Relaxed structures: In3GaTe2Se2

Biaxial strain was applied to In3GaTe2Se2 in the (0001) plane. Positive strain is tensile. The atoms and the rest of the lattice relaxed, so that the only stress is the imposed one.

In3GaTe2Se2 (P3m1), relaxed in PBE+D3(BJ) (Quantum ESPRESSO):
{"group": "P3m1", "cell": {"a": 4.13, "c": 16.753}, "sites": [["Ga", "1a", 0, 0, 0.4165], ["In", "1a", 0, 0, 0.5728], ["In", "1b", "1/3", "2/3", 0.0854], ["In", "1b", "1/3", "2/3", 0.918], ["Se", "1c", "2/3", "1/3", 0.1593], ["Se", "1c", "2/3", "1/3", 0.8443], ["Te", "1b", "1/3", "2/3", 0.3416], ["Te", "1b", "1/3", "2/3", 0.6621]]}

In3GaTe2Se2 (P3m1), +1% biaxial strain in the (0001) plane, relaxed in PBE+D3(BJ) (Quantum ESPRESSO):
{"group": "P3m1", "cell": {"a": 4.171, "c": 16.601}, "sites": [["Ga", "1a", 0, 0, 0.4158], ["In", "1a", 0, 0, 0.5736], ["In", "1b", "1/3", "2/3", 0.0862], ["In", "1b", "1/3", "2/3", 0.9171], ["Se", "1c", "2/3", "1/3", 0.1592], ["Se", "1c", "2/3", "1/3", 0.8443], ["Te", "1b", "1/3", "2/3", 0.3414], ["Te", "1b", "1/3", "2/3", 0.6623]]}

In3GaTe2Se2 (P3m1), +2% biaxial strain in the (0001) plane, relaxed in PBE+D3(BJ) (Quantum ESPRESSO):
{"group": "P3m1", "cell": {"a": 4.212, "c": 16.464}, "sites": [["Ga", "1a", 0, 0, 0.415], ["In", "1a", 0, 0, 0.5743], ["In", "1b", "1/3", "2/3", 0.0872], ["In", "1b", "1/3", "2/3", 0.9165], ["Se", "1c", "2/3", "1/3", 0.1591], ["Se", "1c", "2/3", "1/3", 0.8446], ["Te", "1b", "1/3", "2/3", 0.3412], ["Te", "1b", "1/3", "2/3", 0.6622]]}

In3GaTe2Se2 (P3m1), +3% biaxial strain in the (0001) plane, relaxed in PBE+D3(BJ) (Quantum ESPRESSO):
{"group": "P3m1", "cell": {"a": 4.253, "c": 16.316}, "sites": [["Ga", "1a", 0, 0, 0.4141], ["In", "1a", 0, 0, 0.5751], ["In", "1b", "1/3", "2/3", 0.0881], ["In", "1b", "1/3", "2/3", 0.9157], ["Se", "1c", "2/3", "1/3", 0.1591], ["Se", "1c", "2/3", "1/3", 0.8447], ["Te", "1b", "1/3", "2/3", 0.3409], ["Te", "1b", "1/3", "2/3", 0.6622]]}

In3GaTe2Se2 (P3m1), +3% biaxial strain in the (0001) plane, other dimensions held, relaxed in PBE+D3(BJ) (Quantum ESPRESSO):
{"group": "P3m1", "cell": {"a": 4.253, "c": 16.753}, "sites": [["Ga", "1a", 0, 0, 0.4161], ["In", "1a", 0, 0, 0.5737], ["In", "1b", "1/3", "2/3", 0.0861], ["In", "1b", "1/3", "2/3", 0.9173], ["Se", "1c", "2/3", "1/3", 0.1559], ["Se", "1c", "2/3", "1/3", 0.8476], ["Te", "1b", "1/3", "2/3", 0.344], ["Te", "1b", "1/3", "2/3", 0.6593]]}
